Relaxed structures: Ga5Al3Sb8

In Ga5Al3Sb8, one Al atom in 6 (site 2 of 2) was replaced by B, Si or Pb. All runs used one cell of 32 atoms, in which the atoms and the lattice relaxed.

Ga5Al3Sb8 (Amm2), relaxed in r2SCAN+rVV10:
{"group": "Amm2", "cell": {"a": 4.336, "b": 17.326, "c": 12.237}, "sites": [["Al", "2b", 0.5, 0, 0.6267], ["Al", "4d", 0, 0.1253, 0.3743], ["Ga", "2b", 0.5, 0, 0.1235], ["Ga", "4d", 0, 0.1252, 0.8758], ["Ga", "4e", 0.5, 0.2498, 0.625], ["Sb", "2a", 0, 0, 0.2482], ["Sb", "2a", 0, 0, 0.7523], ["Sb", "4d", 0, 0.2492, 0.7493], ["Sb", "4e", 0.5, 0.1251, 0.5001], ["Sb", "4e", 0.5, 0.1254, 0.0001]]}

B substituting for Al (site 2 of 2) in Ga5Al3Sb8 (Amm2), 1 in 6, relaxed in r2SCAN:
{"group": "Imm2", "cell": {"a": 8.627, "b": 17.222, "c": 12.172}, "sites": [["Al", "2b", 0, 0.5, 0.3761], ["Al", "8e", 0.245, 0.1224, 0.6305], ["B", "2a", 0, 0, 0.878], ["Ga", "2a", 0, 0, 0.3736], ["Ga", "2b", 0, 0.5, 0.8711], ["Ga", "4d", 0, 0.2495, 0.8749], ["Ga", "4d", 0, 0.2497, 0.3761], ["Ga", "8e", 0.2444, 0.1233, 0.1196], ["Sb", "4c", 0.2266, 0, 0.9879], ["Sb", "4c", 0.2494, 0.5, 0.9982], ["Sb", "4d", 0, 0.1124, 0.7666], ["Sb", "4d", 0, 0.1254, 0.2496], ["Sb", "4d", 0, 0.3745, 0.251], ["Sb", "4d", 0, 0.3752, 0.7424], ["Sb", "8e", 0.2487, 0.2478, 0.5019]]}

B substituting for Al (site 2 of 2) in Ga5Al3Sb8 (Amm2), 1 in 6, relaxed in PBEsol:
{"group": "Imm2", "cell": {"a": 8.599, "b": 17.153, "c": 12.121}, "sites": [["Al", "2b", 0, 0.5, 0.3765], ["Al", "8e", 0.2441, 0.1222, 0.631], ["B", "2a", 0, 0, 0.8785], ["Ga", "2a", 0, 0, 0.3735], ["Ga", "2b", 0, 0.5, 0.8707], ["Ga", "4d", 0, 0.2498, 0.3762], ["Ga", "4d", 0, 0.2498, 0.8748], ["Ga", "8e", 0.244, 0.1232, 0.1192], ["Sb", "4c", 0.2254, 0, 0.9874], ["Sb", "4c", 0.2493, 0.5, 0.9979], ["Sb", "4d", 0, 0.1119, 0.768], ["Sb", "4d", 0, 0.1255, 0.2496], ["Sb", "4d", 0, 0.3745, 0.2508], ["Sb", "4d", 0, 0.3752, 0.7416], ["Sb", "8e", 0.2488, 0.2477, 0.5019]]}

Si substituting for Al (site 2 of 2) in Ga5Al3Sb8 (Amm2), 1 in 6, relaxed in r2SCAN:
{"group": "Imm2", "cell": {"a": 8.738, "b": 17.414, "c": 12.276}, "sites": [["Al", "2b", 0, 0.5, 0.3735], ["Al", "8e", 0.2499, 0.3761, 0.1255], ["Ga", "2a", 0, 0, 0.3736], ["Ga", "2b", 0, 0.5, 0.8727], ["Ga", "4d", 0, 0.2495, 0.3753], ["Ga", "4d", 0, 0.251, 0.8768], ["Ga", "8e", 0.249, 0.1258, 0.1247], ["Sb", "4c", 0.2491, 0.5, 0.4998], ["Sb", "4c", 0.2498, 0.5, 0.9978], ["Sb", "4d", 0, 0.1238, 0.7528], ["Sb", "4d", 0, 0.1251, 0.2494], ["Sb", "4d", 0, 0.3742, 0.2502], ["Sb", "4d", 0, 0.375, 0.7479], ["Sb", "8e", 0.2487, 0.2496, 0.5003], ["Si", "2a", 0, 0, 0.8778]]}

Si substituting for Al (site 2 of 2) in Ga5Al3Sb8 (Amm2), 1 in 6, relaxed in PBEsol:
{"group": "Imm2", "cell": {"a": 8.701, "b": 17.364, "c": 12.235}, "sites": [["Al", "2b", 0, 0.5, 0.3733], ["Al", "8e", 0.2499, 0.3764, 0.1256], ["Ga", "2a", 0, 0, 0.3736], ["Ga", "2b", 0, 0.5, 0.8723], ["Ga", "4d", 0, 0.2493, 0.3755], ["Ga", "4d", 0, 0.2516, 0.8768], ["Ga", "8e", 0.2482, 0.1261, 0.1245], ["Sb", "4c", 0.2491, 0, 0], ["Sb", "4c", 0.2497, 0.5, 0.9974], ["Sb", "4d", 0, 0.124, 0.7535], ["Sb", "4d", 0, 0.1251, 0.2498], ["Sb", "4d", 0, 0.3739, 0.2505], ["Sb", "4d", 0, 0.3752, 0.7472], ["Sb", "8e", 0.2487, 0.2493, 0.5003], ["Si", "2a", 0, 0, 0.8771]]}

Pb substituting for Al (site 2 of 2) in Ga5Al3Sb8 (Amm2), 1 in 6, relaxed in r2SCAN:
{"group": "Imm2", "cell": {"a": 8.771, "b": 17.535, "c": 12.393}, "sites": [["Al", "2b", 0, 0.5, 0.3721], ["Al", "8e", 0.2466, 0.3734, 0.1198], ["Ga", "2a", 0, 0, 0.3736], ["Ga", "2b", 0, 0.5, 0.8744], ["Ga", "4d", 0, 0.2487, 0.8761], ["Ga", "4d", 0, 0.2502, 0.3743], ["Ga", "8e", 0.2458, 0.3729, 0.6302], ["Pb", "2a", 0, 0, 0.8794], ["Sb", "4c", 0.2253, 0.5, 0.5141], ["Sb", "4c", 0.2499, 0, 0.4979], ["Sb", "4d", 0, 0.1251, 0.2501], ["Sb", "4d", 0, 0.1344, 0.7371], ["Sb", "4d", 0, 0.3735, 0.756], ["Sb", "4d", 0, 0.3743, 0.2484], ["Sb", "8e", 0.2498, 0.2473, 0.9981]]}

Pb substituting for Al (site 2 of 2) in Ga5Al3Sb8 (Amm2), 1 in 6, relaxed in PBEsol:
{"group": "Imm2", "cell": {"a": 8.741, "b": 17.473, "c": 12.342}, "sites": [["Al", "2b", 0, 0.5, 0.371], ["Al", "8e", 0.2465, 0.3737, 0.1198], ["Ga", "2a", 0, 0, 0.3734], ["Ga", "2b", 0, 0.5, 0.8742], ["Ga", "4d", 0, 0.2486, 0.8765], ["Ga", "4d", 0, 0.2499, 0.3743], ["Ga", "8e", 0.2457, 0.3727, 0.6302], ["Pb", "2a", 0, 0, 0.8802], ["Sb", "4c", 0.2245, 0.5, 0.5143], ["Sb", "4c", 0.2499, 0, 0.4974], ["Sb", "4d", 0, 0.125, 0.2499], ["Sb", "4d", 0, 0.134, 0.7376], ["Sb", "4d", 0, 0.3734, 0.756], ["Sb", "4d", 0, 0.3738, 0.2484], ["Sb", "8e", 0.2498, 0.2526, 0.4981]]}

Pb substituting for Al (site 2 of 2) in Ga5Al3Sb8 (Amm2), 1 in 6, relaxed in r2SCAN+rVV10:
{"group": "Imm2", "cell": {"a": 8.733, "b": 17.459, "c": 12.338}, "sites": [["Al", "2b", 0, 0.5, 0.3717], ["Al", "8e", 0.2465, 0.3735, 0.1197], ["Ga", "2a", 0, 0, 0.3733], ["Ga", "2b", 0, 0.5, 0.8741], ["Ga", "4d", 0, 0.2484, 0.8763], ["Ga", "4d", 0, 0.2502, 0.3742], ["Ga", "8e", 0.2457, 0.3728, 0.6303], ["Pb", "2a", 0, 0, 0.8803], ["Sb", "4c", 0.2245, 0.5, 0.5146], ["Sb", "4c", 0.2499, 0, 0.4975], ["Sb", "4d", 0, 0.1251, 0.2499], ["Sb", "4d", 0, 0.1341, 0.7372], ["Sb", "4d", 0, 0.3733, 0.7563], ["Sb", "4d", 0, 0.3741, 0.2483], ["Sb", "8e", 0.2499, 0.2472, 0.998]]}
